Relaxed structures: V2O3

In V2O3, one V atom in 16 was replaced by Li or Pt. All runs used one cell of 40 atoms, in which the atoms and the lattice relaxed.

Li substituting for V in V2O3 (R-3c), 1 in 16, spin-polarized, relaxed in r2SCAN:
{"group": "R3", "cell": {"a": 9.908, "c": 13.943}, "sites": [["Li", "3a", 0, 0, 0.6351], ["O", "9b", 0.0017, 0.3442, 0.7478], ["O", "9b", 0.0034, 0.6579, 0.2496], ["O", "9b", 0.0042, 0.8399, 0.7546], ["O", "9b", 0.0111, 0.832, 0.0839], ["O", "9b", 0.0149, 0.1898, 0.5823], ["O", "9b", 0.1565, 0.0012, 0.2511], ["O", "9b", 0.1657, 0.677, 0.0862], ["O", "9b", 0.1675, 0.4941, 0.5833], ["V", "3a", 0, 0, 0.1526], ["V", "3a", 0, 0, 0.3491], ["V", "3a", 0, 0, 0.8397], ["V", "9b", 0.001, 0.5032, 0.6528], ["V", "9b", 0.004, 0.5049, 0.3473], ["V", "9b", 0.1619, 0.3374, 0.1831], ["V", "9b", 0.1673, 0.3417, 0.4859]]}

Li substituting for V in V2O3 (R-3c), 1 in 16, spin-polarized, relaxed in PBEsol (doubtful):
{"group": "R3", "cell": {"a": 9.587, "c": 14.055}, "sites": [["Li", "3a", 0, 0, 0.6421], ["O", "9b", 0.0007, 0.6641, 0.2511], ["O", "9b", 0.0048, 0.3339, 0.0839], ["O", "9b", 0.005, 0.8348, 0.0842], ["O", "9b", 0.0079, 0.8384, 0.7515], ["O", "9b", 0.0095, 0.1849, 0.5834], ["O", "9b", 0.163, 0.0004, 0.2508], ["O", "9b", 0.1661, 0.6709, 0.0839], ["O", "9b", 0.1681, 0.0039, 0.9156], ["V", "3a", 0, 0, 0.1608], ["V", "3a", 0, 0, 0.3413], ["V", "3a", 0, 0, 0.8339], ["V", "9b", 0.0019, 0.5002, 0.6604], ["V", "9b", 0.1669, 0.3375, 0.1764], ["V", "9b", 0.1671, 0.3346, 0.6742], ["V", "9b", 0.1675, 0.8288, 0.4921]]}

Li substituting for V in V2O3 (R-3c), 1 in 16, spin-polarized, relaxed in HSE06:
{"group": "R3", "cell": {"a": 10.008, "c": 13.818}, "sites": [["Li", "3a", 0, 0, 0.6236], ["O", "9b", 0.0032, 0.6531, 0.252], ["O", "9b", 0.0131, 0.3367, 0.0824], ["O", "9b", 0.0134, 0.8309, 0.0836], ["O", "9b", 0.0232, 0.1926, 0.5796], ["O", "9b", 0.1522, 0.001, 0.2495], ["O", "9b", 0.1647, 0.6786, 0.0853], ["O", "9b", 0.1652, 0.1614, 0.7584], ["O", "9b", 0.1652, 0.4882, 0.5832], ["V", "3a", 0, 0, 0.148], ["V", "3a", 0, 0, 0.3512], ["V", "3a", 0, 0, 0.8452], ["V", "9b", 0.0003, 0.502, 0.65], ["V", "9b", 0.004, 0.502, 0.35], ["V", "9b", 0.1636, 0.3352, 0.1857], ["V", "9b", 0.1696, 0.3397, 0.4842]]}

Li substituting for V in V2O3 (R-3c), 1 in 16, spin-polarized, relaxed in HSEsol:
{"group": "R3", "cell": {"a": 9.902, "c": 13.743}, "sites": [["Li", "3a", 0, 0, 0.6273], ["O", "9b", 0.0018, 0.6519, 0.2517], ["O", "9b", 0.0125, 0.8302, 0.0841], ["O", "9b", 0.0128, 0.3373, 0.0821], ["O", "9b", 0.0224, 0.1921, 0.58], ["O", "9b", 0.1521, 0.0003, 0.2494], ["O", "9b", 0.1637, 0.1621, 0.7569], ["O", "9b", 0.1643, 0.6786, 0.0856], ["O", "9b", 0.1651, 0.4898, 0.583], ["V", "3a", 0, 0, 0.1488], ["V", "3a", 0, 0, 0.3511], ["V", "3a", 0, 0, 0.8437], ["V", "9b", 0.0002, 0.5023, 0.651], ["V", "9b", 0.0033, 0.5013, 0.3492], ["V", "9b", 0.1636, 0.3362, 0.185], ["V", "9b", 0.1706, 0.3428, 0.4847]]}

Pt substituting for V in V2O3 (R-3c), 1 in 16, spin-polarized, relaxed in r2SCAN:
{"group": "R3", "cell": {"a": 9.968, "c": 14.084}, "sites": [["O", "9b", 0.0026, 0.3446, 0.7466], ["O", "9b", 0.0049, 0.6572, 0.2508], ["O", "9b", 0.0057, 0.8361, 0.7592], ["O", "9b", 0.0099, 0.8335, 0.0838], ["O", "9b", 0.0131, 0.1986, 0.5778], ["O", "9b", 0.1563, 0.0038, 0.2517], ["O", "9b", 0.1653, 0.6769, 0.0868], ["O", "9b", 0.1687, 0.4952, 0.5838], ["Pt", "3a", 0, 0, 0.6413], ["V", "3a", 0, 0, 0.1552], ["V", "3a", 0, 0, 0.351], ["V", "3a", 0, 0, 0.8452], ["V", "9b", 0.0014, 0.505, 0.6527], ["V", "9b", 0.0052, 0.4989, 0.8464], ["V", "9b", 0.1655, 0.83, 0.679], ["V", "9b", 0.1674, 0.3409, 0.4839]]}

Pt substituting for V in V2O3 (R-3c), 1 in 16, spin-polarized, relaxed in PBEsol (doubtful):
{"group": "R3", "cell": {"a": 9.588, "c": 14.33}, "sites": [["O", "9b", 0.0019, 0.673, 0.5861], ["O", "9b", 0.0032, 0.1872, 0.5781], ["O", "9b", 0.0033, 0.835, 0.0816], ["O", "9b", 0.0059, 0.3364, 0.0818], ["O", "9b", 0.0101, 0.8318, 0.7608], ["O", "9b", 0.1622, 0.0024, 0.249], ["O", "9b", 0.1657, 0.6703, 0.0837], ["O", "9b", 0.1676, 0.4976, 0.5836], ["Pt", "3a", 0, 0, 0.6527], ["V", "3a", 0, 0, 0.1597], ["V", "3a", 0, 0, 0.34], ["V", "3a", 0, 0, 0.8417], ["V", "9b", 0.0031, 0.5034, 0.839], ["V", "9b", 0.1654, 0.3358, 0.6728], ["V", "9b", 0.1657, 0.8289, 0.4921], ["V", "9b", 0.1663, 0.8326, 0.9933]]}

Pt substituting for V in V2O3 (R-3c), 1 in 16, spin-polarized, relaxed in HSE06:
{"group": "R3", "cell": {"a": 10.061, "c": 13.932}, "sites": [["O", "9b", 0.0055, 0.6572, 0.2522], ["O", "9b", 0.0071, 0.8387, 0.762], ["O", "9b", 0.0136, 0.8332, 0.0815], ["O", "9b", 0.0141, 0.1961, 0.5795], ["O", "9b", 0.0157, 0.3335, 0.0814], ["O", "9b", 0.1524, 0.002, 0.2479], ["O", "9b", 0.1679, 0.6806, 0.083], ["O", "9b", 0.1683, 0.4873, 0.5846], ["Pt", "3a", 0, 0, 0.6507], ["V", "3a", 0, 0, 0.1476], ["V", "3a", 0, 0, 0.349], ["V", "3a", 0, 0, 0.8485], ["V", "9b", 0.0006, 0.5009, 0.6476], ["V", "9b", 0.0016, 0.5009, 0.3498], ["V", "9b", 0.0021, 0.5001, 0.8485], ["V", "9b", 0.0027, 0.5017, 0.15]]}

Pt substituting for V in V2O3 (R-3c), 1 in 16, spin-polarized, relaxed in HSEsol:
{"group": "R3", "cell": {"a": 9.964, "c": 13.852}, "sites": [["O", "9b", 0.0055, 0.6578, 0.2521], ["O", "9b", 0.0072, 0.8387, 0.7624], ["O", "9b", 0.0133, 0.1953, 0.5796], ["O", "9b", 0.0133, 0.8333, 0.0813], ["O", "9b", 0.0162, 0.3339, 0.0815], ["O", "9b", 0.1523, 0.002, 0.2478], ["O", "9b", 0.1679, 0.6806, 0.0829], ["O", "9b", 0.1681, 0.4867, 0.5847], ["Pt", "3a", 0, 0, 0.6515], ["V", "3a", 0, 0, 0.1478], ["V", "3a", 0, 0, 0.3484], ["V", "3a", 0, 0, 0.8484], ["V", "9b", 0.0006, 0.5007, 0.6481], ["V", "9b", 0.0024, 0.5015, 0.3493], ["V", "9b", 0.0025, 0.5003, 0.8479], ["V", "9b", 0.003, 0.502, 0.1505]]}
